Relaxed structures: WMo2Si6

Biaxial strain was applied to WMo2Si6 in the (010) plane. Positive strain is tensile. Indices refer to the conventional cell of the ordered crystal (C222). On the hexagonal axes of the simpler crystal in which Mo and W aren't told apart, (010) is of the type {10-10}. The atoms and the rest of the lattice relaxed, so that the only stress is the imposed one.

WMo2Si6 (C222), -1% biaxial strain in the (010) plane, relaxed in PBEsol (VASP):
{"group": "C222", "cell": {"a": 4.534, "b": 7.966, "c": 6.515}, "sites": [["Mo", "4k", 0.25, 0.25, 0.3333], ["Si", "4g", 0, 0.1643, 0], ["Si", "8l", 0.2452, 0.0822, 0.6658], ["W", "2b", 0, 0.5, 0]]}

WMo2Si6 (C222), -0.5% biaxial strain in the (010) plane, relaxed in PBEsol (VASP):
{"group": "C222", "cell": {"a": 4.556, "b": 7.945, "c": 6.548}, "sites": [["Mo", "4k", 0.25, 0.25, 0.3333], ["Si", "4g", 0, 0.1645, 0], ["Si", "8l", 0.2453, 0.0822, 0.6659], ["W", "2b", 0, 0.5, 0]]}

WMo2Si6 (C222), +0.5% biaxial strain in the (010) plane, relaxed in PBEsol (VASP):
{"group": "C222", "cell": {"a": 4.602, "b": 7.906, "c": 6.614}, "sites": [["Mo", "4k", 0.25, 0.25, 0.3334], ["Si", "4g", 0, 0.1648, 0], ["Si", "8l", 0.2453, 0.0821, 0.666], ["W", "2b", 0, 0.5, 0]]}

WMo2Si6 (C222), +1% biaxial strain in the (010) plane, relaxed in PBEsol (VASP):
{"group": "C222", "cell": {"a": 4.625, "b": 7.889, "c": 6.647}, "sites": [["Mo", "4k", 0.25, 0.25, 0.3334], ["Si", "4g", 0, 0.1649, 0], ["Si", "8l", 0.2453, 0.0821, 0.6661], ["W", "2b", 0, 0.5, 0]]}

WMo2Si6 (C222), +1% biaxial strain in the (010) plane, other dimensions held, relaxed in PBEsol (VASP):
{"group": "C222", "cell": {"a": 4.625, "b": 7.925, "c": 6.647}, "sites": [["Mo", "4k", 0.25, 0.25, 0.3334], ["Si", "4g", 0, 0.1649, 0], ["Si", "8l", 0.2454, 0.0821, 0.6661], ["W", "2b", 0, 0.5, 0]]}
